Relaxed structures: CeSi

Films of CeSi with (001) faces were cut to different thicknesses. Each has the bulk's composition, and bare surfaces. The in-plane lattice was held at the bulk's, and all atoms relaxed.

The (001) surface of CeSi (Pnma), 5.9 Å film, spin-polarized, relaxed in PBE (VASP):
8
Lattice="8.1801 0 0 0 3.8886 0 0 0 17.3487" pbc="T T F"
Ce 6.535 2.916 6.574
Si 4.395 0.972 6.835
Ce 1.542 0.972 7.652
Si 3.888 2.916 8.228
Si 7.978 2.916 9.121
Ce 5.632 0.972 9.697
Si 0.305 0.972 10.513
Ce 2.445 2.916 10.775
